CsGeSbI6 (P312)

CsGeSbI6 was derived from CsGeSbBr6 (P312) by replacing Br by I.

How was it computed?
Structure relaxed by r2SCAN in our DFT code. Also run on that structure: the hybrid HSE06 (our DFT code).

Computing times, on virtual CPUs of a shared AMD EPYC server
Method | k-points | One run
r2SCAN (our DFT code) | 4×4×3 | 82 s on 1 CPU
r2SCAN+D3(BJ) (our DFT code) | 4×4×3 | 44 s on 1 CPU
mTASK (VASP) | 4×4×3 | not given
HSE06 (our DFT code) | 2×2×2 | 52 s on 1 CPU
r2SCAN0 (our DFT code) | 2×2×2 | 46 s on 2 CPUs
HSE06+BSE (VASP) | 4×4×3 | not given
One run is the wall time to compute the 9-atom cell from scratch, at fixed geometry with those k-points, plus any analysis of its bands, orbitals and charges, which differs between methods. The time of a method with +BSE in its name includes its semilocal bands and screening, but not the run whose gap it borrows.

Spin-orbit coupling is left out of the properties listed below, though the crystal holds I and Sb. The formation energy's elemental references include the I2 molecule.

Where are the atoms?
The crystal is trigonal (P312). Its primitive cell in JSON:
{"lattice_angstrom": [[7.7179, 0.0, 0.0], [-3.8589, 6.6839, 0.0], [0.0, 0.0, 8.8437]], "species": ["Ge", "I", "I", "I", "I", "I", "I", "Sb", "Cs"], "fractional": [[0.3333, 0.6667, 0.5], [0.0026, 0.3645, 0.3013], [0.6355, 0.6381, 0.3013], [0.3619, 0.9974, 0.3013], [0.6355, 0.9974, 0.6987], [0.3619, 0.3645, 0.6987], [0.0026, 0.6381, 0.6987], [0.6667, 0.3333, 0.5], [0.0, 0.0, 0.0]]}

What does the calculation predict?
Band gap (eV): r2SCAN gives 2.63, HSE06 gives 3.03
Formation energy (eV/atom): r2SCAN gives −0.816
Volume per atom (Å³): r2SCAN gives 50.69

In r2SCAN the gap is indirect; the valence edge is mainly I p; the conduction edge is mainly Sb p and I p. Local-orbital LDA in the program CP2K disagrees on the volume per atom, giving 44.26 Å³. r2SCAN0 typically makes a semiconductor's gap 0.7 eV too wide. The hybrid r2SCAN0 in our DFT code disagrees on the band gap, giving 3.86 eV. Local-orbital vdW-DF-C09 in the program SIESTA has no result, as it relaxes the parent to another structure. Excitons were added by the Bethe-Salpeter equation (HSE06+BSE, in VASP), on r2SCAN bands moved rigidly to the gap of HSE06. In tests, such excitons' binding energies lay 10 to 90% above those of published calculations. The ions are held still. In a polar crystal their screening weakens the real binding, at times severalfold if it is well under 1 eV. HSE06's gap is often 1 to 3 eV too narrow in a wide-gap crystal, and about 1 eV in a thin film, which puts the excitons too low by as much, and an index up to 15% too high. In HSE06+BSE, the lowest direct exciton's binding energy is 0.79 eV and the lowest bright exciton's energy is 2.43 eV. The binding energy counts from the smallest direct gap, and that exciton is dark or weak.

What is known of its stability?
At 0 K, r2SCAN finds a vibration that is very soft or unstable.